Trigonal TaRe2S5Se from first principles

This crystal was derived from WMo2S5Se (P3m1; itself made from MoS2 by substitution) by replacing W by Ta, then replacing Mo by Re.

The geometry is from rVV10 (our DFT code, 420 eV cutoff) under symmetry constraints. Single-point runs followed with r2SCAN+SOC (VASP). Values from LDA (VASP) follow a separate relaxation.

Computing times, on virtual CPUs of a shared AMD EPYC server
Method | k-points | One run
rVV10 (our DFT code) | 12×12×2 | 78 s on 1 CPU
LDA (VASP) | 12×12×2 | not given
r2SCAN+SOC (VASP) | 12×12×2 | not given
One run is the wall time to compute the 9-atom cell from scratch, at fixed geometry with those k-points, plus any analysis of its bands, orbitals and charges, which differs between methods.

A machine-learned potential finds that this structure, once disturbed, distorts and gains at least 37 meV per atom. The formation energy's elemental references include the S8 molecule. Bulk TaRe2S5Se was computed with parallel spins. At its relaxed geometry under rVV10, one antiparallel start ends within 15 meV per magnetic atom, so the true order is left open. The geometry comes from the rVV10 functional, which tends to make lattice constants too large, by up to about 3%.

The crystal is trigonal (P3m1). Its primitive cell in POSCAR format:
TaRe2S5Se
1.0
3.3421 0 0
-1.6711 2.8944 0
0 0 17.9232
S Se Re Ta
5 1 2 1
Direct
0 0 0.5816
0 0 0.7456
0.6667 0.3333 0.0887
0.3333 0.6667 0.2457
0.3333 0.6667 0.4218
0.6667 0.3333 0.9132
0 0 0.0076
0.3333 0.6667 0.6638
0.6667 0.3333 0.3338

At 0 K, rVV10 finds no imaginary vibration at the zone centre.

Formation energy (eV/atom): rVV10 gives −0.582
Spin moment per atom (μB): rVV10 gives 0.07, r2SCAN+SOC gives 0.15, LDA gives 0.00
Volume per atom (Å³): rVV10 gives 19.26
Bulk modulus (GPa): rVV10 gives 50

It has no band gap in rVV10. r2SCAN+D3(BJ) in our DFT code has no result, as its electronic state failed the program's own checks. The hybrid HSE06+D3(BJ) in our DFT code has no result, as its electronic state failed the program's own checks.